Crystal record: Rb2CuNi3F12 (R-3m)

The starting structure is that of Cs2LiV3F12 (R-3m), with V replaced by Ni, Cs replaced by Rb, and Li replaced by Cu.

Method
VASP relaxed the atoms and the lattice in PBE+U, with PBE PAW potentials (F, Ni_pv, Cu, Rb_sv), a 520 eV cutoff, Gaussian smearing of 0.05 eV, U = 6.2 eV on Ni d and 4×4×4 k-points along the computed cell's own vectors. r2SCAN was run once at that geometry, with no U, from the same starting spins. The spins are collinear and spin–orbit coupling is left out, so no moment has an orbital part. An atom's moment is the part within a sphere round it, so the atoms' moments needn't add up to the cell's. In a test, such moments on V to Ni lay typically 0.2 to 0.4 μB from measured ordered moments. In a test, a search of spin orders like the one below ended with antiparallel spins for three in four known antiferromagnets, and with parallel ones for seven in eight ferromagnets.

Computing times, on virtual CPUs of a shared server
Method | k-points | Work | Runs | Total CPU time
PBE+U (VASP) | 4×4×4 | 1 cell of 18 atoms, relaxed | 17 | 35 h
r2SCAN (VASP) | 4×4×4 | 1 cell of 18 atoms, fixed geometry | 1 | 8.6 h
A total includes any relaxation, mostly from another method's geometry, and further runs for band edges, spin states, other properties or references, whose cells and meshes can differ.

The PBE+U formation energy is against the pure elements, each relaxed by the same method but with no U on Ni. It includes the fitted corrections of Wang et al. (2021) that the Materials Project uses: −0.462 eV for each F and −2.541 eV for each Ni. In a test on known compounds, such values lay typically 0.05 eV per atom from measured enthalpies, and over 0.18 in one case of ten. It doesn't show whether the crystal is stable against other compounds.

Structure
The crystal is trigonal (R-3m). Its 18-atom cell in extended XYZ format, in Å:
18
Lattice="3.5894 2.0724 6.0135 -3.5894 2.0724 6.0135 0 -4.1447 6.0135" pbc="T T T"
F 2.177 1.257 9.466
F -2.191 -1.265 13.081
F 0 -2.514 9.466
F 0 2.53 13.081
F 2.191 -1.265 13.081
F -2.177 1.257 9.466
F -2.177 -1.257 8.574
F 2.191 1.265 4.96
F 0 2.514 8.574
F 0 -2.53 4.96
F -2.191 1.265 4.96
F 2.177 -1.257 8.574
Ni 1.795 1.036 3.007
Ni 0 -2.072 3.007
Ni -1.795 1.036 3.007
Cu 0 0 0
Rb 0 0 6.772
Rb 0 0 11.268

Spin moments in μB, in the same order of atoms:
PBE+U: −0.04 −0.10 −0.04 −0.10 −0.10 −0.04 −0.04 −0.10 −0.04 −0.10 −0.10 −0.04 1.66 1.66 1.66 −1.04 0.00 0.00
r2SCAN: 0.02 −0.07 0.02 −0.07 −0.07 0.02 0.02 −0.07 0.02 −0.07 −0.07 0.02 1.45 1.45 1.45 −1.07 0.00 0.00

Results
Net spin moment of the 18-atom cell: PBE+U gives 3.00 μB, r2SCAN gives 3.00 μB
Formation energy: PBE+U gives −2.325 eV/atom
Volume: PBE+U gives 14.91 Å³ per atom

In PBE+U the state given has antiparallel spins that don't cancel, and a gap at the computed k-points. Its spins started with sizes of 3 μB on Ni and 1 μB on Cu. The crystal was first relaxed from a start with parallel spins, and two other patterns of signs were then tried at that geometry. The lower lay 44 meV per atom of Cu or Ni below the first state, so it was relaxed in its turn and is the one given. The first had parallel spins, with a net moment of 7.00 μB for this cell. An order that wasn't tried may lie lower. The relaxation kept the symmetry of the atoms and their starting spins. Any distortions of under 0.02 Å were then averaged out.